Crystal record: GeSnSSe (R-3m)

This crystal was modelled from PbSnSSe (R-3m; itself made from PbSnS2 by substitution) by replacing Pb by Ge.

Structure relaxed by r2SCAN in a DFT program. Relaxed separately: PBEsol and the machine-learned potential PET-MAD-S 1.6.

Computing times, on virtual CPUs of a shared Intel Xeon server
Method | k-points | One run
r2SCAN | 11×11×11 | 2.9 min on 4 CPUs
PBEsol | 11×11×11 | 5.4 min on 2 CPUs
HSE03 | 10×10×10 | 2.6 min on 16 CPUs
HSE06 | 10×10×10 | 2.8 min on 16 CPUs
PET-MAD-S 1.6 | n/a | under 1 s on 1 CPU
One run is the wall time to compute the 8-atom cell from scratch, at fixed geometry with those k-points, plus any analysis of its bands, orbitals and charges, which differs between methods.

A machine-learned potential finds that this structure, once disturbed, distorts and gains at least 24 meV per atom. The formation energy's elemental references include the S8 molecule.

data_GeSnSSe
_symmetry_space_group_name_H-M 'R-3m'
_symmetry_Int_Tables_number 166
_cell_length_a 4.036
_cell_length_b 4.036
_cell_length_c 39.681
_cell_angle_alpha 90
_cell_angle_beta 90
_cell_angle_gamma 120
loop_
_atom_site_label
_atom_site_fract_x
_atom_site_fract_y
_atom_site_fract_z
S1 0 0 0.1293
Se1 0 0 0.3736
Sn1 0 0 0.2467
Ge1 0 0 0
Ge2 0 0 0.5

Sn has 3 S at 2.88 and 3 Se at 2.97 Å.

Formation energy (eV/atom): r2SCAN gives −0.261, PBEsol gives −0.346, PET-MAD-S 1.6 gives −0.271
Volume per atom (Å³): r2SCAN gives 23.32, PBEsol gives 22.54, PET-MAD-S 1.6 gives 23.56
Bulk modulus (GPa): PBEsol gives 63, PET-MAD-S 1.6 gives 56
Shear modulus (GPa): PBEsol gives 39, PET-MAD-S 1.6 gives 32
Debye temperature from elasticity (K): PBEsol gives 311, PET-MAD-S 1.6 gives 283
Highest TO phonon at Γ (cm⁻¹): r2SCAN gives 233, PBEsol gives 233, PET-MAD-S 1.6 gives 227

It has no band gap in r2SCAN. It has none in HSE03 or HSE06 either.

The polar vibrations of monochalcogenides of Ge, Sn or Pb are sensitive to the pseudopotential, the basis and, with a narrow gap or none, the k-mesh. Under one functional, two programs can differ on them by tens of cm⁻¹, and even on whether the cell is stable, so a difference between methods needn't come from the functional. At 0 K, r2SCAN finds it unstable, with imaginary vibration at the zone centre (down to 108i cm⁻¹).